Monoclinic Ge3Sn3N8 from first principles

This crystal was modelled from Ge3Si3N8 (Pm; itself made from Si3N4 by substitution) by replacing Si by Sn.

How was it computed?
The geometry is from PBEsol (our DFT code, 420 eV cutoff) under symmetry constraints. Single-point runs followed with the hybrid PBE0@PBE (GPAW). Values from the machine-learned potential PET-OMat-S follow a separate relaxation.

Computing times, on virtual CPUs of a shared Intel Xeon (Granite Rapids) server
Method | k-points | One run
PBEsol (our DFT code) | 4×8×4 | 2.8 min on 2 CPUs
r2SCAN (our DFT code) | 4×8×4 | 10 min on 2 CPUs
PBE0@PBE (GPAW) | 2×5×2 | not given
PET-OMat-S | n/a | under 1 s on 1 CPU
One run is the wall time to compute the 14-atom cell from scratch, at fixed geometry with those k-points, plus any analysis of its bands, orbitals and charges, which differs between methods.

What does the calculation predict?
Property | PBEsol | PBE0@PBE | PET-OMat-S
Band gap (eV) | 0.70 | 2.68 | n/a
Formation energy (eV/atom) | 0.086 | n/a | 0.127
Volume per atom (Å³) | 14.37 | n/a | 14.85
Harmonic-mean electron mass (m_e) | 0.159 | n/a | n/a

In PBEsol the gap is direct; the valence edge is mainly N p; the conduction edge is mainly N s, Sn s and Ge s. In VASP, PBEsol gives a formation energy of 0.041 eV/atom. Local-orbital PBE in the program CP2K disagrees on the formation energy, giving 0.261 eV/atom.

What is known of its stability?
At 0 K, PET-OMat-S finds it unstable, with imaginary vibration at the zone centre (down to 118i cm⁻¹). In PBEsol it is unstable against its elements.

Where are the atoms?
The crystal is monoclinic (Pm). Its primitive cell in extended XYZ format, in Å:
14
Lattice="4.1323 0 7.3414 0 -3.2481 0 4.2632 0 -7.417" pbc="T T T"
N 4.326 0 -2.6
N 4.053 -1.624 2.39
N 5.518 0 4.776
N 2.504 -1.624 -0.057
N 6.883 -1.624 -2.134
N 1.487 0 2.278
N 3.206 -1.624 -4.985
N 5.473 0 -0.051
Sn 2.872 0 -1.169
Sn 4.448 -1.624 4.368
Sn 5.652 -1.624 1.152
Ge 2.331 -1.624 1.771
Ge 4.022 0 -4.422
Ge 5.993 0 -1.845